Relaxed structures: SrMgCu2

One point defect at a time was put into SrMgCu2: Cu-on-Mg antisite; Sr vacancy; C interstitial. The perfect cell has 32 atoms. Its lattice was held, and the atoms relaxed.

SrMgCu2 (P63/mmc), relaxed in r2SCAN:
{"group": "P6_3/mmc", "cell": {"a": 4.466, "c": 10.632}, "sites": [["Cu", "4f", "1/3", "2/3", 0.0348], ["Mg", "2a", 0, 0, 0], ["Sr", "2d", "1/3", "2/3", 0.75]]}

SrMgCu2 (P63/mmc), relaxed in PBEsol:
{"group": "P6_3/mmc", "cell": {"a": 4.439, "c": 10.428}, "sites": [["Cu", "4f", "1/3", "2/3", 0.037], ["Mg", "2a", 0, 0, 0], ["Sr", "2d", "1/3", "2/3", 0.75]]}

SrMgCu2 (P63/mmc), relaxed in r2SCAN+SOC:
{"group": "P6_3/mmc", "cell": {"a": 4.465, "c": 10.636}, "sites": [["Cu", "4f", "1/3", "2/3", 0.5347], ["Mg", "2a", 0, 0, 0], ["Sr", "2c", "1/3", "2/3", 0.25]]}

A neutral Cu-on-Mg antisite in SrMgCu2 (P63/mmc), 32-atom cell, relaxed in r2SCAN:
{"group": "P-3m1", "cell": {"a": 8.931, "c": 10.632}, "sites": [["Cu", "1a", 0, 0, 0], ["Cu", "2d", "1/3", "2/3", 0.0363], ["Cu", "2d", "1/3", "2/3", 0.4652], ["Cu", "6i", 0.1592, 0.3185, 0.9663], ["Cu", "6i", 0.1667, 0.3333, 0.5343], ["Mg", "1b", 0, 0, 0.5], ["Mg", "3e", 0, 0.5, 0], ["Mg", "3f", 0, 0.5, 0.5], ["Sr", "2d", "1/3", "2/3", 0.751], ["Sr", "6i", 0.1636, 0.3273, 0.2475]]}

A neutral Cu-on-Mg antisite in SrMgCu2 (P63/mmc), 32-atom cell, relaxed in PBEsol:
{"group": "P-3m1", "cell": {"a": 8.877, "c": 10.428}, "sites": [["Cu", "1a", 0, 0, 0], ["Cu", "2d", "1/3", "2/3", 0.0382], ["Cu", "2d", "1/3", "2/3", 0.4626], ["Cu", "6i", 0.1594, 0.3188, 0.9643], ["Cu", "6i", 0.1667, 0.3334, 0.5365], ["Mg", "1b", 0, 0, 0.5], ["Mg", "3e", 0, 0.5, 0], ["Mg", "3f", 0, 0.5, 0.5], ["Sr", "2d", "1/3", "2/3", 0.751], ["Sr", "6i", 0.1634, 0.3268, 0.2477]]}

A neutral Cu-on-Mg antisite in SrMgCu2 (P63/mmc), 32-atom cell, relaxed in r2SCAN+SOC:
{"group": "P-3m1", "cell": {"a": 8.929, "c": 10.636}, "sites": [["Cu", "1a", 0, 0, 0], ["Cu", "2d", "1/3", "2/3", 0.0363], ["Cu", "2d", "1/3", "2/3", 0.4652], ["Cu", "6i", 0.1592, 0.3185, 0.9663], ["Cu", "6i", 0.1667, 0.3333, 0.5343], ["Mg", "1b", 0, 0, 0.5], ["Mg", "3e", 0, 0.5, 0], ["Mg", "3f", 0, 0.5, 0.5], ["Sr", "2d", "1/3", "2/3", 0.751], ["Sr", "6i", 0.1636, 0.3273, 0.2476]]}

A neutral Sr vacancy in SrMgCu2 (P63/mmc), 32-atom cell, relaxed in r2SCAN:
{"group": "P-6m2", "cell": {"a": 8.931, "c": 10.632}, "sites": [["Cu", "2g", 0, 0, 0.2725], ["Cu", "2i", "2/3", "1/3", 0.212], ["Cu", "6n", 0.1686, 0.3371, 0.2211], ["Cu", "6n", 0.5008, 0.0016, 0.2841], ["Mg", "2h", "1/3", "2/3", 0.2542], ["Mg", "6n", 0.3314, 0.1657, 0.2456], ["Sr", "1f", "2/3", "1/3", 0.5], ["Sr", "3j", 0.0032, 0.5016, 0], ["Sr", "3k", 0.1646, 0.3292, 0.5]]}

A neutral Sr vacancy in SrMgCu2 (P63/mmc), 32-atom cell, relaxed in PBEsol:
{"group": "P-6m2", "cell": {"a": 8.877, "c": 10.428}, "sites": [["Cu", "2g", 0, 0, 0.2715], ["Cu", "2i", "2/3", "1/3", 0.2097], ["Cu", "6n", 0.1686, 0.3372, 0.218], ["Cu", "6n", 0.501, 0.0019, 0.2867], ["Mg", "2h", "1/3", "2/3", 0.257], ["Mg", "6n", 0.3314, 0.1657, 0.2438], ["Sr", "1f", "2/3", "1/3", 0.5], ["Sr", "3j", 0.005, 0.5025, 0], ["Sr", "3k", 0.1635, 0.327, 0.5]]}

A neutral Sr vacancy in SrMgCu2 (P63/mmc), 32-atom cell, relaxed in r2SCAN+SOC:
{"group": "P-6m2", "cell": {"a": 8.929, "c": 10.636}, "sites": [["Cu", "2g", 0, 0, 0.2726], ["Cu", "2i", "2/3", "1/3", 0.212], ["Cu", "6n", 0.1685, 0.3371, 0.2212], ["Cu", "6n", 0.5008, 0.0016, 0.2841], ["Mg", "2h", "1/3", "2/3", 0.254], ["Mg", "6n", 0.3314, 0.1657, 0.2456], ["Sr", "1f", "2/3", "1/3", 0.5], ["Sr", "3j", 0.0031, 0.5016, 0], ["Sr", "3k", 0.1647, 0.3293, 0.5]]}

A neutral C interstitial in SrMgCu2 (P63/mmc), 32-atom cell, relaxed in r2SCAN:
{"group": "P-6m2", "cell": {"a": 8.931, "c": 10.632}, "sites": [["C", "1a", 0, 0, 0], ["Cu", "2g", 0, 0, 0.1754], ["Cu", "2h", "1/3", "2/3", 0.2813], ["Cu", "6n", 0.0022, 0.5011, 0.2178], ["Cu", "6n", 0.337, 0.1685, 0.2887], ["Mg", "2i", "2/3", "1/3", 0.2535], ["Mg", "6n", 0.163, 0.3261, 0.2504], ["Sr", "1b", 0, 0, 0.5], ["Sr", "1c", "1/3", "2/3", 0], ["Sr", "3j", 0.3443, 0.1722, 0], ["Sr", "3k", 0.0023, 0.5012, 0.5]]}

A neutral C interstitial in SrMgCu2 (P63/mmc), 32-atom cell, relaxed in PBEsol:
{"group": "P-6m2", "cell": {"a": 8.877, "c": 10.428}, "sites": [["C", "1a", 0, 0, 0], ["Cu", "2g", 0, 0, 0.1785], ["Cu", "2h", "1/3", "2/3", 0.2839], ["Cu", "6n", 0.0019, 0.5009, 0.2156], ["Cu", "6n", 0.3361, 0.168, 0.291], ["Mg", "2i", "2/3", "1/3", 0.2538], ["Mg", "6n", 0.1635, 0.3269, 0.2493], ["Sr", "1b", 0, 0, 0.5], ["Sr", "1c", "1/3", "2/3", 0], ["Sr", "3j", 0.3439, 0.172, 0], ["Sr", "3k", 0.003, 0.5015, 0.5]]}

A neutral C interstitial in SrMgCu2 (P63/mmc), 32-atom cell, relaxed in r2SCAN+SOC:
{"group": "P-6m2", "cell": {"a": 8.929, "c": 10.636}, "sites": [["C", "1a", 0, 0, 0], ["Cu", "2g", 0, 0, 0.1753], ["Cu", "2h", "1/3", "2/3", 0.2814], ["Cu", "6n", 0.0022, 0.5011, 0.2179], ["Cu", "6n", 0.337, 0.1685, 0.2887], ["Mg", "2i", "2/3", "1/3", 0.2535], ["Mg", "6n", 0.1631, 0.3261, 0.2505], ["Sr", "1b", 0, 0, 0.5], ["Sr", "1c", "1/3", "2/3", 0], ["Sr", "3j", 0.3444, 0.1722, 0], ["Sr", "3k", 0.0023, 0.5011, 0.5]]}
